Crystal record: YVSi2 (Pmc21)

The starting structure is that of HfSi (Pnma), with Hf replaced by equal parts of Y and V in one ordered arrangement.

PBE: plane-wave DFT (Quantum ESPRESSO), gave the structure
SevenNet-l3i5: machine-learned potential, relaxed for itself

Computing times, on virtual CPUs of a shared server
Method | k-points | One run
PBE (Quantum ESPRESSO) | 11×8×6 | 83 s on 8 CPUs
SevenNet-l3i5 | n/a | under 1 s on 1 CPU
One run is the wall time to compute the 8-atom cell from scratch, at fixed geometry with those k-points, plus any analysis of its bands, orbitals and charges, which differs between methods.

The density of states is a broadened average over interpolated bands, and can be 20% or more from the value at the Fermi level itself. The orbitals' densities at the program's own Fermi level add up to more than the PBE density of states. Two such values in three are over 10% too low, and some by half.

Method | Formation energy (eV/atom) | Volume per atom (Å³) | Bulk modulus (GPa) | Density of states at E_F (states/eV per atom)
PBE | −0.402 | 17.44 | n/a | 0.42
SevenNet-l3i5 | −0.427 | 17.91 | 100 | n/a

It has no band gap in PBE, and the states at the Fermi level are mainly V d.

At 0 K, SevenNet-l3i5 finds no imaginary vibration in a supercell of 32 atoms.

The crystal is orthorhombic (Pmc21). Its primitive cell in extended XYZ format, in Å:
8
Lattice="3.759 0 0 0 5.3822 0 0 0 6.8946" pbc="T T T"
Si 0 3.199 3.748
Si 1.879 4.557 3.213
Si 1.879 0.825 6.66
Si 0 2.184 0.301
V 1.879 2.07 2.185
V 1.879 3.312 5.632
Y 0 0.627 4.643
Y 0 4.755 1.196